Y5Ni2Bi (I4/mcm)

The starting structure is Materials Project mp-1189582.

Method
VASP relaxed the atoms and the lattice in PBE, with PBE PAW potentials (Ni_pv, Y_sv, Bi), a 520 eV cutoff, Gaussian smearing of 0.1 eV and 5×5×5 k-points along the computed cell's own vectors. The spins are collinear and spin–orbit coupling is left out, so no moment has an orbital part. An atom's moment is the part within a sphere round it, so the atoms' moments needn't add up to the cell's.

Computing times, on virtual CPUs of a shared Intel Xeon server
Method | k-points | Work | Runs | Total CPU time
PBE (VASP) | 5×5×5 | 1 cell of 16 atoms, relaxed | 4 | 7.6 h
A total includes any relaxation, mostly from another method's geometry, and further runs for band edges, spin states, other properties or references, whose cells and meshes can differ.

The PBE formation energy is against the pure elements, each relaxed by the same method, and has no fitted corrections. In a test on known compounds, such values lay typically 0.05 eV per atom from measured enthalpies, and over 0.18 in one case of ten. It doesn't show whether the crystal is stable against other compounds.

Results
Property | Method and value
Net spin moment of the 16-atom cell | PBE gives 0.00 μB
Formation energy | PBE gives −0.470 eV/atom
Volume | PBE gives 25.15 Å³ per atom

In PBE the state given has no atom with a moment of 0.1 μB or more, and no gap or one of under 0.1 eV. Its spins started with sizes of 1.5 μB on Ni. The crystal was first relaxed from a start with parallel spins, and two other patterns of signs were then tried at that geometry. Both ended with much the same moments as the first. An order that wasn't tried may lie lower. The relaxation kept the symmetry of the atoms and their starting spins. Any distortions of under 0.02 Å were then averaged out.

Structure
The crystal is tetragonal (I4/mcm). Its 16-atom cell in JSON:
{"lattice_angstrom": [[-3.8541, 3.8541, 6.7724], [3.8541, -3.8541, 6.7724], [3.8541, 3.8541, -6.7724]], "species": ["Ni", "Ni", "Ni", "Ni", "Y", "Y", "Y", "Y", "Y", "Y", "Y", "Y", "Y", "Y", "Bi", "Bi"], "fractional": [[0.3683, 0.8683, 0.2366], [0.6317, 0.1317, 0.7634], [0.8683, 0.6317, 0.5], [0.1317, 0.3683, 0.5], [0.0, 0.0, 0.0], [0.5, 0.5, 0.0], [0.0213, 0.5213, 0.8118], [0.7095, 0.2095, 0.1882], [0.5213, 0.7095, 0.5], [0.2095, 0.0213, 0.5], [0.9787, 0.4787, 0.1882], [0.2905, 0.7905, 0.8118], [0.4787, 0.2905, 0.5], [0.7905, 0.9787, 0.5], [0.75, 0.75, 0.0], [0.25, 0.25, 0.0]]}

Spin moments in μB, in the same order of atoms:
PBE: 0.00 0.00 0.00 0.00 0.00 0.00 0.00 0.00 0.00 0.00 0.00 0.00 0.00 0.00 0.00 0.00